Trigonal Al2W5 from first principles

Al2W5 was derived from Ta2W5 (R-3m) by replacing Ta by Al.

The geometry is from r2SCAN (our DFT code, 500 eV cutoff) under symmetry constraints. Single-point runs followed with RPA@r2SCAN (VASP). Values from the hybrid HISS (our DFT code) and PBEsol (our DFT code) follow a separate relaxation.

Computing times, on virtual CPUs of a shared Intel Xeon server
Method | k-points | One run
r2SCAN (our DFT code) | 9×9×9 | 2.3 min on 1 CPU
PBEsol (our DFT code) | 9×9×9 | 81 s on 1 CPU
OFR2 (VASP) | 9×9×9 | not given
r2SCAN+D3(BJ)-ATM+SOC (our DFT code) | 9×9×9 | 1.7 min on 2 CPUs
HISS (our DFT code) | 7×7×7 | 55 s on 4 CPUs
RPA@r2SCAN (VASP) | n/a | not given
One run is the wall time to compute the 7-atom cell from scratch, at fixed geometry with those k-points, plus any analysis of its bands, orbitals and charges, which differs between methods. The RPA's time for a cell covers about twenty starts of its program, on the primitive cell and several k-meshes, which count as one run.

The RPA's numerical error is about 5 meV per atom in a crystal with a clear gap and 15 in one without, or at times three times that, so it doesn't resolve smaller differences. HISS tends to make a metal's bands too wide and its moments too large, so a GGA is often nearer to measurement. HISS is a doubly range-separated hybrid on PBE, with exact exchange only at middle range. The density of states is a broadened average over interpolated bands, and can be 20% or more from the value at the Fermi level itself.

The crystal is trigonal (R-3m). Its primitive cell in extended XYZ format, in Å:
7
Lattice="2.2307 3.8636 0 -2.2307 3.8636 0 0 -2.5758 6.3263" pbc="T T T"
Al 0 0 5.384
Al 0 5.152 0.942
W 0 0 0
W 0 0 2.598
W 0 5.152 3.728
W 0 2.576 1.851
W 0 2.576 4.475

Formation energy (eV/atom): r2SCAN gives 0.085, PBEsol gives 0.094, RPA@r2SCAN gives 0.117
Volume per atom (Å³): r2SCAN gives 15.58, HISS gives 15.49, PBEsol gives 15.38
Bulk modulus (GPa): r2SCAN gives 223, PBEsol gives 226
Density of states at E_F (states/eV per atom): r2SCAN gives 0.71, HISS gives 0.43, PBEsol gives 0.77
Shear modulus (GPa): r2SCAN gives 81, PBEsol gives 78
Debye temperature from elasticity (K): r2SCAN gives 313, PBEsol gives 306
Highest phonon at Γ (cm⁻¹): PBEsol gives 323

It has no band gap in r2SCAN, and the states at the Fermi level are mainly W d. It has none in HISS either.

At 0 K, PBEsol finds no imaginary vibration at the zone centre. In r2SCAN it is unstable against its elements.